Relaxed structures: TaNbMn2Ni4

A uniaxial stress strained TaNbMn2Ni4 along [001]. Positive strain is tensile. The atoms and the rest of the lattice relaxed, so that the only stress is the imposed one.

TaNbMn2Ni4 (P4/mmm), spin-polarized, relaxed in r2SCAN (VASP):
{"group": "P4/mmm", "cell": {"a": 3.685, "c": 7.496}, "sites": [["Mn", "1b", 0, 0, 0.5], ["Mn", "1c", 0.5, 0.5, 0], ["Nb", "1a", 0, 0, 0], ["Ni", "4i", 0, 0.5, 0.2517], ["Ta", "1d", 0.5, 0.5, 0.5]]}

TaNbMn2Ni4 (P4/mmm), spin-polarized, relaxed in PBEsol (Quantum ESPRESSO):
{"group": "P4/mmm", "cell": {"a": 3.607, "c": 7.505}, "sites": [["Mn", "1b", 0, 0, 0.5], ["Mn", "1c", 0.5, 0.5, 0], ["Nb", "1a", 0, 0, 0], ["Ni", "4i", 0, 0.5, 0.2507], ["Ta", "1d", 0.5, 0.5, 0.5]]}

TaNbMn2Ni4 (P4/mmm), -1% uniaxial strain along [001], spin-polarized, relaxed in r2SCAN (VASP):
{"group": "P4/mmm", "cell": {"a": 3.7, "c": 7.422}, "sites": [["Mn", "1b", 0, 0, 0.5], ["Mn", "1c", 0.5, 0.5, 0], ["Nb", "1a", 0, 0, 0], ["Ni", "4i", 0, 0.5, 0.2518], ["Ta", "1d", 0.5, 0.5, 0.5]]}

TaNbMn2Ni4 (P4/mmm), -1% uniaxial strain along [001], spin-polarized, relaxed in PBEsol (Quantum ESPRESSO):
{"group": "P4/mmm", "cell": {"a": 3.619, "c": 7.43}, "sites": [["Mn", "1b", 0, 0, 0.5], ["Mn", "1c", 0.5, 0.5, 0], ["Nb", "1a", 0, 0, 0], ["Ni", "4i", 0, 0.5, 0.2506], ["Ta", "1d", 0.5, 0.5, 0.5]]}

TaNbMn2Ni4 (P4/mmm), -0.5% uniaxial strain along [001], spin-polarized, relaxed in r2SCAN (VASP):
{"group": "P4/mmm", "cell": {"a": 3.693, "c": 7.459}, "sites": [["Mn", "1b", 0, 0, 0.5], ["Mn", "1c", 0.5, 0.5, 0], ["Nb", "1a", 0, 0, 0], ["Ni", "4i", 0, 0.5, 0.2517], ["Ta", "1d", 0.5, 0.5, 0.5]]}

TaNbMn2Ni4 (P4/mmm), -0.5% uniaxial strain along [001], spin-polarized, relaxed in PBEsol (Quantum ESPRESSO):
{"group": "P4/mmm", "cell": {"a": 3.613, "c": 7.467}, "sites": [["Mn", "1b", 0, 0, 0.5], ["Mn", "1c", 0.5, 0.5, 0], ["Nb", "1a", 0, 0, 0], ["Ni", "4i", 0, 0.5, 0.2506], ["Ta", "1d", 0.5, 0.5, 0.5]]}

TaNbMn2Ni4 (P4/mmm), +0.5% uniaxial strain along [001], spin-polarized, relaxed in r2SCAN (VASP):
{"group": "P4/mmm", "cell": {"a": 3.678, "c": 7.534}, "sites": [["Mn", "1b", 0, 0, 0.5], ["Mn", "1c", 0.5, 0.5, 0], ["Nb", "1a", 0, 0, 0], ["Ni", "4i", 0, 0.5, 0.2517], ["Ta", "1d", 0.5, 0.5, 0.5]]}

TaNbMn2Ni4 (P4/mmm), +0.5% uniaxial strain along [001], spin-polarized, relaxed in PBEsol (Quantum ESPRESSO):
{"group": "P4/mmm", "cell": {"a": 3.601, "c": 7.542}, "sites": [["Mn", "1b", 0, 0, 0.5], ["Mn", "1c", 0.5, 0.5, 0], ["Nb", "1a", 0, 0, 0], ["Ni", "4i", 0, 0.5, 0.2507], ["Ta", "1d", 0.5, 0.5, 0.5]]}

TaNbMn2Ni4 (P4/mmm), +1% uniaxial strain along [001], spin-polarized, relaxed in r2SCAN (VASP):
{"group": "P4/mmm", "cell": {"a": 3.672, "c": 7.572}, "sites": [["Mn", "1b", 0, 0, 0.5], ["Mn", "1c", 0.5, 0.5, 0], ["Nb", "1a", 0, 0, 0], ["Ni", "4i", 0, 0.5, 0.2517], ["Ta", "1d", 0.5, 0.5, 0.5]]}

TaNbMn2Ni4 (P4/mmm), +1% uniaxial strain along [001], spin-polarized, relaxed in PBEsol (Quantum ESPRESSO):
{"group": "P4/mmm", "cell": {"a": 3.595, "c": 7.58}, "sites": [["Mn", "1b", 0, 0, 0.5], ["Mn", "1c", 0.5, 0.5, 0], ["Nb", "1a", 0, 0, 0], ["Ni", "4i", 0, 0.5, 0.2507], ["Ta", "1d", 0.5, 0.5, 0.5]]}

TaNbMn2Ni4 (P4/mmm), +1% uniaxial strain along [001], other dimensions held, spin-polarized, relaxed in r2SCAN (VASP):
{"group": "P4/mmm", "cell": {"a": 3.685, "c": 7.572}, "sites": [["Mn", "1b", 0, 0, 0.5], ["Mn", "1c", 0.5, 0.5, 0], ["Nb", "1a", 0, 0, 0], ["Ni", "4i", 0, 0.5, 0.2519], ["Ta", "1d", 0.5, 0.5, 0.5]]}

TaNbMn2Ni4 (P4/mmm), +1% uniaxial strain along [001], other dimensions held, spin-polarized, relaxed in PBEsol (Quantum ESPRESSO):
{"group": "P4/mmm", "cell": {"a": 3.607, "c": 7.58}, "sites": [["Mn", "1b", 0, 0, 0.5], ["Mn", "1c", 0.5, 0.5, 0], ["Nb", "1a", 0, 0, 0], ["Ni", "4i", 0, 0.5, 0.2508], ["Ta", "1d", 0.5, 0.5, 0.5]]}
